Relaxed structures: Ti2CN

Films of Ti2CN with (100) faces were cut to different thicknesses. Each has the bulk's composition, and bare surfaces. Indices refer to the conventional cell of the ordered crystal (Pmmn). On the cubic axes of the simpler crystal in which C and N aren't told apart, (100) is of the type {110}. The in-plane lattice was held at the bulk's, and all atoms relaxed.

The (100) surface of Ti2CN (Pmmn), 4.5 Å film, relaxed in PBEsol (Quantum ESPRESSO):
12
Lattice="4.2427 0 0 0 6.0191 0 0 0 16.0036" pbc="T T F"
C 2.121 0.011 6.46
Ti 0 0.021 6.614
Ti 0 2.997 6.635
N 2.121 3.002 6.559
N 0 1.513 8.002
Ti 2.121 1.501 8.002
C 0 4.509 8.002
Ti 2.121 4.502 8.002
Ti 0 0.021 9.39
Ti 0 2.997 9.368
N 2.121 3.002 9.445
C 2.121 0.011 9.543

The (100) surface of Ti2CN (Pmmn), 6.0 Å film, relaxed in PBEsol (Quantum ESPRESSO):
16
Lattice="4.2427 0 0 0 6.0191 0 0 0 17.5053" pbc="T T F"
C 2.121 0.013 6.479
N 2.121 2.997 6.584
Ti 0 0.001 6.651
Ti 0 2.995 6.684
Ti 2.121 1.48 7.877
Ti 2.121 4.508 7.923
N 0 1.512 7.951
C 0 4.496 7.957
C 2.121 0.018 9.548
Ti 0 0.007 9.582
Ti 0 3.035 9.629
N 2.121 3.002 9.555
Ti 2.121 1.52 10.821
N 0 1.517 10.921
Ti 2.121 4.514 10.855
C 0 4.501 11.026

The (100) surface of Ti2CN (Pmmn), 7.5 Å film, relaxed in PBEsol (Quantum ESPRESSO):
20
Lattice="4.2427 0 0 0 6.0191 0 0 0 19.0071" pbc="T T F"
C 2.121 0.018 6.491
Ti 0 0.017 6.645
N 2.121 3.004 6.575
Ti 0 2.998 6.668
Ti 2.121 1.485 7.941
N 0 1.518 7.968
C 0 4.503 7.962
Ti 2.121 4.513 7.959
Ti 0 0.007 9.504
C 2.121 0.009 9.504
Ti 0 3.014 9.504
N 2.121 3.001 9.504
N 0 1.518 11.039
C 0 4.503 11.045
Ti 2.121 4.513 11.048
Ti 2.121 1.485 11.066
Ti 0 2.998 12.339
Ti 0 0.017 12.363
N 2.121 3.004 12.433
C 2.121 0.018 12.517

The (100) surface of Ti2CN (Pmmn), 9.0 Å film, relaxed in PBEsol (Quantum ESPRESSO):
24
Lattice="4.2427 0 0 0 6.0191 0 0 0 20.5089" pbc="T T F"
C 2.121 0.009 6.48
Ti 0 0.002 6.623
N 2.121 2.991 6.582
Ti 0 2.99 6.669
Ti 2.121 1.471 7.92
N 0 1.511 7.956
C 0 4.495 7.962
Ti 2.121 4.507 7.956
C 2.121 0.01 9.505
N 2.121 2.995 9.519
Ti 0 6.014 9.522
Ti 0 3.023 9.555
N 0 1.519 10.99
Ti 2.121 1.491 10.954
C 0 4.505 11.004
Ti 2.121 4.519 10.987
C 2.121 0.02 12.547
Ti 0 0.008 12.553
Ti 0 3.043 12.588
N 2.121 3.003 12.553
Ti 2.121 1.524 13.84
N 0 1.523 13.926
Ti 2.121 4.512 13.886
C 0 4.506 14.029
